Relaxed structures: Cu2GeSe3

In Cu2GeSe3, a fraction x of the Se atoms was replaced by Te. Every composition used one cell of 12 atoms with 6 of these sites, and the atoms and the lattice relaxed.

Cu2GeSe3 (Cmc21), relaxed in PBEsol (VASP):
{"group": "Cmc2_1", "cell": {"a": 11.667, "b": 6.748, "c": 6.461}, "sites": [["Cu", "8b", 0.1659, 0.1651, 0.5003], ["Ge", "4a", 0, 0.3261, 0.0226], ["Se", "4a", 0, 0.3247, 0.6351], ["Se", "8b", 0.1704, 0.165, 0.1323]]}

Cu2GeTeSe2 (Cmc21), relaxed in PBEsol (VASP):
{"group": "Cmc2_1", "cell": {"a": 11.838, "b": 6.939, "c": 6.642}, "sites": [["Cu", "8b", 0.1755, 0.1575, 0.4934], ["Ge", "4a", 0, 0.3096, 0.0356], ["Se", "8b", 0.1734, 0.1595, 0.1338], ["Te", "4a", 0, 0.3195, 0.633]]}

Cu4Ge2Te3Se3 (P1), relaxed in PBEsol (VASP):
12
Lattice="-6.0222 0.0199 3.52 -6.0048 0.0101 -3.4898 0.0166 -6.7119 -0.0095" pbc="T T T"
Ge -6.014 -6.488 -1.317
Te -5.979 -2.466 -1.278
Cu -2.116 -6.591 -1.102
Se -9.891 -2.429 -1.097
Te -2.078 -2.428 -1.114
Cu -9.935 -0.033 -1.086
Se -9.991 -5.798 1.117
Cu -9.988 -3.424 1.054
Se -2.088 -5.814 1.162
Cu -2.082 -3.437 1.217
Te -5.996 -5.806 1.27
Ge -5.884 -3.125 1.288

Cu4Ge2Te5Se (P1), relaxed in PBEsol (VASP):
12
Lattice="-6.2015 0.0095 3.5926 -6.1835 0.0194 -3.5613 0.016 -6.8589 0.0095" pbc="T T T"
Te -6.166 -2.524 -1.28
Cu -2.072 -6.818 -1.157
Ge -6.186 -6.688 -1.211
Te -2.105 -2.49 -1.153
Cu -10.321 -0.125 -1.155
Se -10.233 -2.496 -1.137
Te -10.246 -5.896 1.149
Cu -10.294 -3.351 1.092
Te -2.184 -5.914 1.199
Te -6.165 -5.972 1.347
Cu -2.153 -3.367 1.251
Ge -6.069 -3.254 1.31

Cu2GeTe3 (Cmc21), relaxed in PBEsol (VASP):
{"group": "Cmc2_1", "cell": {"a": 12.557, "b": 7.226, "c": 6.936}, "sites": [["Cu", "8b", 0.1675, 0.165, 0.4978], ["Ge", "4a", 0, 0.3273, 0.9814], ["Te", "4a", 0, 0.3173, 0.3729], ["Te", "8b", 0.173, 0.162, 0.8636]]}
